Relaxed structures: Ti

One point defect at a time was put into pure Ti: Ti vacancy; Ti interstitial; H interstitial. The perfect cell has 36 atoms. Its lattice was held, and the atoms relaxed.

A neutral Ti vacancy in Ti (Fm-3m), 36-atom cell, relaxed in PBEsol:
{"group": "I4/mmm", "cell": {"a": 12.171, "c": 8.114}, "sites": [["Ti", "2b", 0, 0, 0.5], ["Ti", "4d", 0, 0.5, 0.25], ["Ti", "8h", 0.1658, 0.1658, 0.5], ["Ti", "8h", 0.1683, 0.1683, 0], ["Ti", "8i", 0, 0.3363, 0], ["Ti", "8j", 0, 0.3296, 0.5], ["Ti", "16k", 0.1673, 0.3327, 0.25], ["Ti", "16n", 0, 0.1682, 0.2501]]}

A neutral Ti interstitial in Ti (Fm-3m), 36-atom cell, relaxed in PBEsol:
{"group": "I4/mmm", "cell": {"a": 12.171, "c": 8.114}, "sites": [["Ti", "2b", 0, 0, 0.5], ["Ti", "4c", 0, 0.5, 0], ["Ti", "4e", 0, 0, 0.2059], ["Ti", "8i", 0, 0.1716, 0], ["Ti", "8j", 0, 0.1972, 0.5], ["Ti", "16l", 0.1602, 0.3237, 0], ["Ti", "16m", 0.1634, 0.1634, 0.2675], ["Ti", "16n", 0, 0.3392, 0.2509]]}

A neutral H interstitial in Ti (Fm-3m), 36-atom cell, relaxed in PBEsol:
{"group": "I4/mmm", "cell": {"a": 12.171, "c": 8.114}, "sites": [["H", "2b", 0, 0, 0.5], ["Ti", "4c", 0, 0.5, 0], ["Ti", "4e", 0, 0, 0.2452], ["Ti", "8i", 0, 0.1665, 0], ["Ti", "8j", 0, 0.1693, 0.5], ["Ti", "16l", 0.1662, 0.3334, 0.5], ["Ti", "16m", 0.1671, 0.1671, 0.2493], ["Ti", "16n", 0, 0.3335, 0.2505]]}
